Relaxed structures: TiZrN2

Films of TiZrN2 with (110) faces were cut to different thicknesses. Each has the bulk's composition, and bare surfaces. Indices refer to the conventional cell of the ordered crystal (P4/mmm). On the cubic axes of the simpler crystal in which Zr and Ti aren't told apart, (110) is of the type {100}. The in-plane lattice was held at the bulk's, and all atoms relaxed.

The (110) surface of TiZrN2 (P4/mmm), 4.4 Å film, relaxed in r2SCAN:
8
Lattice="4.4335 0 0 0 4.4393 0 0 0 15.2036" pbc="T T F"
N 0 0 6.547
Zr 0 2.22 6.492
N 2.217 2.22 6.469
Ti 2.217 0 6.668
Ti 2.217 2.22 8.535
Zr 0 0 8.711
N 2.217 0 8.735
N 0 2.22 8.657

The (110) surface of TiZrN2 (P4/mmm), 6.6 Å film, relaxed in r2SCAN:
12
Lattice="4.4335 0 0 0 4.4393 0 0 0 17.4072" pbc="T T F"
N 0 0 6.405
N 2.217 2.22 6.485
Zr 0 2.22 6.558
Ti 2.217 0 6.698
Zr 0 0 8.704
N 2.217 0 8.704
N 0 2.22 8.704
Ti 2.217 2.22 8.704
Ti 2.217 0 10.71
Zr 0 2.22 10.85
N 2.217 2.22 10.923
N 0 0 11.002

The (110) surface of TiZrN2 (P4/mmm), 8.8 Å film, relaxed in r2SCAN:
16
Lattice="4.4335 0 0 0 4.4393 0 0 0 19.6108" pbc="T T F"
N 0 0 6.417
Zr 0 2.22 6.529
N 2.217 2.22 6.539
Ti 2.217 0 6.719
N 0 2.22 8.612
Zr 0 0 8.732
N 2.217 0 8.682
Ti 2.217 2.22 8.809
Ti 2.217 0 10.802
Zr 0 2.22 10.879
N 2.217 2.22 10.929
N 0 0 10.999
Ti 2.217 2.22 12.892
Zr 0 0 13.082
N 2.217 0 13.072
N 0 2.22 13.194

The (110) surface of TiZrN2 (P4/mmm), 11.0 Å film, relaxed in r2SCAN:
20
Lattice="4.4335 0 0 0 4.4393 0 0 0 21.8145" pbc="T T F"
N 0 0 6.407
Zr 0 2.22 6.517
N 2.217 2.22 6.485
Ti 2.217 0 6.686
N 0 2.22 8.649
Zr 0 0 8.697
N 2.217 0 8.734
Ti 2.217 2.22 8.696
N 0 0 10.907
Ti 2.217 0 10.907
Zr 0 2.22 10.907
N 2.217 2.22 10.907
Zr 0 0 13.117
N 2.217 0 13.08
Ti 2.217 2.22 13.118
N 0 2.22 13.165
Ti 2.217 0 15.128
Zr 0 2.22 15.298
N 2.217 2.22 15.33
N 0 0 15.408
